Relaxed structures: MnFePd3Ni3

In MnFePd3Ni3, every Pd atom was replaced by Co or Pt. Each began in the structure of MnFePd3Ni3, and the atoms and the lattice relaxed within its symmetry.

MnFeCo3Ni3 (Pmm2), held on the lattice of MnFePd3Ni3, spin-polarized, relaxed in PBEsol (VASP):
{"group": "Pmm2", "cell": {"a": 3.697, "b": 3.725, "c": 7.279}, "sites": [["Co", "1b", 0, 0.5, 0.2577], ["Co", "1b", 0, 0.5, 0.7417], ["Co", "1c", 0.5, 0, 0.2584], ["Fe", "1a", 0, 0, 0.4985], ["Mn", "1a", 0, 0, 0.9991], ["Ni", "1c", 0.5, 0, 0.7447], ["Ni", "1d", 0.5, 0.5, 0.5031], ["Ni", "1d", 0.5, 0.5, 0.9968]]}
